Relaxed structures: ScAl3O6

In ScAl3O6, every Sc atom was replaced by Y, In or Bi. Each began in the structure of ScAl3O6, and the atoms and the lattice relaxed within its symmetry.

ScAl3O6 (R3), relaxed in PBEsol (GPAW):
{"group": "R3", "cell": {"a": 4.93, "c": 13.259}, "sites": [["Al", "3a", 0, 0, 0.1489], ["Al", "3a", 0, 0, 0.3542], ["Al", "3a", 0, 0, 0.8484], ["O", "9b", 0.0238, 0.3492, 0.4208], ["O", "9b", 0.06, 0.7022, 0.9164], ["Sc", "3a", 0, 0, 0.6368]]}

BiAl3O6 (R3), relaxed in PBEsol (GPAW):
{"group": "R3", "cell": {"a": 5.1, "c": 13.413}, "sites": [["Al", "3a", 0, 0, 0.1541], ["Al", "3a", 0, 0, 0.6446], ["Al", "3a", 0, 0, 0.849], ["Bi", "3a", 0, 0, 0.3816], ["O", "9b", 0.0034, 0.357, 0.9078], ["O", "9b", 0.0206, 0.5768, 0.4158]]}

YAl3O6 (R3), held on the lattice of ScAl3O6, relaxed in PBEsol (GPAW):
{"group": "R3", "cell": {"a": 4.929, "c": 13.258}, "sites": [["Al", "3a", 0, 0, 0.1502], ["Al", "3a", 0, 0, 0.3547], ["Al", "3a", 0, 0, 0.8448], ["O", "9b", 0.0244, 0.3403, 0.4248], ["O", "9b", 0.0958, 0.7439, 0.9188], ["Y", "3a", 0, 0, 0.6195]]}
